Computed properties of Pt7Si (Fm-3m)

Pt7Si was derived from Pt7Ge (Fm-3m) by replacing Ge by Si.

How was it computed?
The geometry is from r2SCAN (VASP, 500 eV cutoff) under symmetry constraints. Single-point runs followed with RPA@r2SCAN (VASP). Values from PBEsol (GPAW) follow a separate relaxation.

Computing times, on virtual CPUs of a shared AMD EPYC server
Method | k-points | One run
r2SCAN (VASP) | 8×8×8 | not given
PBEsol (GPAW) | 8×8×8 | 2.6 min on 2 CPUs
OFR2 (VASP) | 8×8×8 | not given
SCAN (VASP) | 8×8×8 | not given
RPA@r2SCAN (VASP) | n/a | not given
One run is the wall time to compute the 8-atom cell from scratch, at fixed geometry with those k-points, plus any analysis of its bands, orbitals and charges, which differs between methods. The RPA's time for a cell covers about twenty starts of its program, on the primitive cell and several k-meshes, which count as one run.

A machine-learned potential finds that this structure, once disturbed, distorts and gains at least 71 meV per atom. The RPA's numerical error is about 5 meV per atom in a crystal with a clear gap and 15 in one without, or at times three times that, so it doesn't resolve smaller differences. The density of states is a broadened average over interpolated bands, and can be 20% or more from the value at the Fermi level itself.

What does the calculation predict?
Formation energy (eV/atom): r2SCAN gives −0.157, PBEsol gives −0.189, RPA@r2SCAN gives −0.165
Volume per atom (Å³): r2SCAN gives 15.03, PBEsol gives 14.80
Bulk modulus (GPa): r2SCAN gives 262, PBEsol gives 270
Density of states at E_F (states/eV per atom): r2SCAN gives 1.02, PBEsol gives 1.06
Shear modulus (GPa): r2SCAN gives 53, PBEsol gives 61
Debye temperature from elasticity (K): r2SCAN gives 226, PBEsol gives 243

It has no band gap in r2SCAN, and the states at the Fermi level are mainly Pt d. The tight-binding model GFN1-xTB disagrees on the volume per atom, giving 17.07 Å³. The hybrid HSE06 in the program VASP has no result, as it failed a test of convergence.

What is known of its stability?
At 0 K, PBEsol finds it unstable, with imaginary vibration at the zone centre (down to 105i cm⁻¹).

Where are the atoms?
The crystal is cubic (Fm-3m). Its primitive cell in fractional coordinates:
a, b, c = 5.54, 5.54, 5.54 Å; α, β, γ = 60°, 60°, 60°
Si 0.5 0.5 0.5
Pt 0 0 0
Pt 0.5 0 0
Pt 0.5 0 0.5
Pt 0 0.5 0.5
Pt 0 0.5 0
Pt 0.5 0.5 0
Pt 0 0 0.5